SrPdMg (P-6m2)

SrPdMg was modelled from SrPdIn (P-6m2) by replacing In by Mg.

Our DFT code relaxed the cell in r2SCAN, with our DFT code's soft PAW datasets, plane waves to 500 eV, Gaussian smearing of 0.1 eV. A copy was also relaxed with PBEsol (our DFT code).

Computing times, on virtual CPUs of a shared Intel Xeon server
Method | k-points | One run
r2SCAN (our DFT code) | 9×9×8 | 59 s on 1 CPU
PBEsol (our DFT code) | 9×9×8 | 44 s on 1 CPU
r2SCAN+SOC (our DFT code) | 9×9×8 | 82 s on 1 CPU
HSE06 (our DFT code) | 7×7×7 | 89 s on 2 CPUs
One run is the wall time to compute the 3-atom cell from scratch, at fixed geometry with those k-points, plus any analysis of its bands, orbitals and charges, which differs between methods.

The plasma energy is the unscreened one, from the bands' slopes on the Fermi surface, which was sampled on a fine grid of its own, and not on the k-mesh. It is not the plasmon's energy, which is shifted by transitions between bands. Among metals that have been measured, Drude fits to optical data mostly come within 10% of such values for simple and noble metals. They are up to about 40% lower for transition metals and their compounds, and lower still for strongly correlated ones. The mean over directions is a root mean square. The product ρλ of resistivity and mean free path follows from the Fermi surface alone, which was sampled on a fine grid of its own, and not on the k-mesh. It assumes one mean free path λ for all electrons, and gives neither ρ nor λ by itself. The smaller it is, the less resistivity a thin film's or wire's surfaces add. As a guide to real films it is rough: among metals that have been measured, fits to resistivity against thickness match it for some, and are larger for most, at times tenfold. The mean over directions is a harmonic one, and can be far from the value in any one direction: here the values in the basal plane and along c differ by a factor of up to 1.5.

Method | Formation energy (eV/atom) | Volume per atom (Å³) | Drude plasma energy (mean over directions), in eV | Resistivity times mean free path, ρλ (mean over directions), in 10⁻¹⁶ Ω m²
r2SCAN | −0.426 | 26.98 | 4.78 | 17.0
PBEsol | −0.391 | 25.87 | 4.69 | 16.5

It has no band gap in r2SCAN. It has none in HSE06 either. BLYP in the program VASP disagrees on the formation energy, giving −0.646 eV/atom.

At 0 K, PBEsol finds an imaginary vibration in a supercell of 648 atoms, which may only come from too few k-points.

The crystal is hexagonal (P-6m2). Its primitive cell in extended XYZ format, in Å:
3
Lattice="4.5558 0 0 -2.2779 3.9454 0 0 0 4.5033" pbc="T T T"
Sr 0 0 0
Pd 0 2.63 2.252
Mg 2.278 1.315 2.252